Relaxed structures: Tl2SiSe3

One point defect at a time was put into Tl2SiSe3: Se vacancy (site 1 of 3); Se vacancy (site 2 of 3); Se-on-Tl antisite (8-fold site). The perfect cell has 36 atoms. Its lattice was held, and the atoms relaxed.

Tl2SiSe3 (P-1), relaxed in r2SCAN+rVV10:
{"group": "P-1", "cell": {"a": 6.803, "b": 6.874, "c": 8.696, "alpha": 111.44, "beta": 91.05, "gamma": 112.97}, "sites": [["Se", "2i", 0.1144, 0.9835, 0.2297], ["Se", "2i", 0.285, 0.7409, 0.5902], ["Se", "2i", 0.4733, 0.7355, 0.9946], ["Si", "2i", 0.4536, 0.0679, 0.1812], ["Tl", "2i", 0.0598, 0.3889, 0.1687], ["Tl", "2i", 0.3216, 0.246, 0.6045]]}

A neutral Se-on-Tl antisite (8-fold site) in Tl2SiSe3 (P-1), 36-atom cell, spin-polarized, relaxed in r2SCAN:
36
Lattice="4.1911 2.8551 8.0386 7.0218 3.59 -8.0152 -9.7363 6.4092 -0.0073" pbc="T T T"
Se -1.796 9.034 -6.162
Se 4.254 3.671 -4.735
Tl 2.744 6.737 -4.719
Se -0.123 10.325 -3.38
Se 0.065 6.029 -3.282
Se 6.859 6.423 -3.166
Tl 1.572 2.915 -3.131
Se -3.644 7.388 -1.944
Se 3.267 7.331 -1.775
Si -5.693 6.625 -1.487
Tl -2.096 4.58 -1.398
Tl 4.887 4.625 -1.367
Si 1.186 6.556 -1.437
Si 8.142 6.749 -1.372
Tl 1.94 11.263 -1.28
Se -5.604 4.734 -0.113
Se 8.24 4.818 -0.072
Se 1.207 4.724 0.019
Se 0.081 8.016 0.001
Se -6.718 8.034 0.083
Se 7.096 8.101 0.196
Tl -3.261 8.3 1.081
Si -6.766 6.083 1.313
Tl 3.543 8.17 1.392
Tl -0.686 1.819 1.497
Si 0.128 6.196 1.453
Si 7.171 6.175 1.494
Se 5.112 5.402 1.901
Se -1.958 5.461 1.855
Se -5.39 6.257 3.165
Tl -0.108 9.858 3.156
Tl 2.515 3.452 3.303
Se 1.358 6.628 3.27
Se -2.809 9.055 4.791
Tl -1.315 5.845 4.854
Se 3.177 4.001 6.286

A neutral Se-on-Tl antisite (8-fold site) in Tl2SiSe3 (P-1), 36-atom cell, spin-polarized, relaxed in PBEsol (doubtful):
36
Lattice="4.0213 2.7399 7.8768 6.8537 3.5106 -7.9378 -9.4608 6.2467 0.0208" pbc="T T T"
Se -1.732 8.838 -5.966
Se 4.264 3.536 -4.675
Tl 2.689 6.503 -4.689
Se -0.108 10.069 -3.375
Se 0.002 5.869 -3.309
Se 6.604 6.209 -3.244
Tl 1.581 2.892 -3.107
Se -3.522 7.244 -1.968
Se 3.227 7.184 -1.809
Si 1.141 6.402 -1.467
Si -5.558 6.458 -1.471
Si 7.899 6.555 -1.457
Tl -2.075 4.467 -1.374
Tl 4.718 4.456 -1.376
Tl 1.812 11.017 -1.234
Se 8.014 4.604 -0.185
Se -5.439 4.55 -0.125
Se 1.185 4.548 -0.031
Se 0.048 7.853 -0.012
Se -6.552 7.871 0.115
Se 6.874 7.905 0.133
Tl -3.252 8.125 1.09
Tl 3.437 7.979 1.303
Tl -0.714 1.875 1.437
Si -6.52 5.917 1.353
Si 0.116 6.017 1.416
Si 6.973 5.959 1.407
Se 4.905 5.197 1.836
Se -1.978 5.27 1.828
Tl -0.216 9.468 3.05
Tl 2.443 3.252 3.214
Se -5.108 6.062 3.171
Se 1.37 6.438 3.227
Se -2.895 8.74 4.675
Tl -1.273 5.685 4.758
Se 3.095 3.939 6.138

A neutral Se-on-Tl antisite (8-fold site) in Tl2SiSe3 (P-1), 36-atom cell, spin-polarized, relaxed in r2SCAN+rVV10 (doubtful):
36
Lattice="4.0141 2.8067 7.9247 6.9036 3.5318 -7.9955 -9.4905 6.3213 0.0717" pbc="T T T"
Se -1.725 8.891 -6.035
Se 4.269 3.543 -4.729
Tl 2.75 6.598 -4.713
Se 0.02 5.985 -3.296
Se 6.642 6.327 -3.263
Se -0.064 10.063 -3.264
Tl 1.546 2.938 -3.128
Se -3.54 7.33 -1.912
Se 3.223 7.31 -1.798
Si 1.15 6.515 -1.459
Si 7.919 6.64 -1.469
Tl -2.064 4.508 -1.381
Tl 4.709 4.529 -1.414
Si -5.572 6.544 -1.428
Tl 1.848 11.118 -1.231
Se 8.013 4.694 -0.194
Se -5.443 4.654 -0.059
Se 1.202 4.655 -0.031
Se 0.063 7.935 0.023
Se 6.9 7.98 0.121
Se -6.592 7.938 0.153
Tl -3.237 8.237 1.155
Tl 3.451 8.128 1.336
Si -6.57 5.994 1.398
Si 6.98 6.042 1.405
Si 0.139 6.093 1.445
Tl -0.7 1.886 1.471
Se 4.915 5.3 1.825
Se -1.948 5.363 1.855
Tl -0.167 9.615 3.114
Tl 2.48 3.256 3.249
Se -5.189 6.142 3.233
Se 1.397 6.485 3.248
Tl -1.289 5.793 4.825
Se -2.907 8.894 4.769
Se 3.078 3.956 6.194
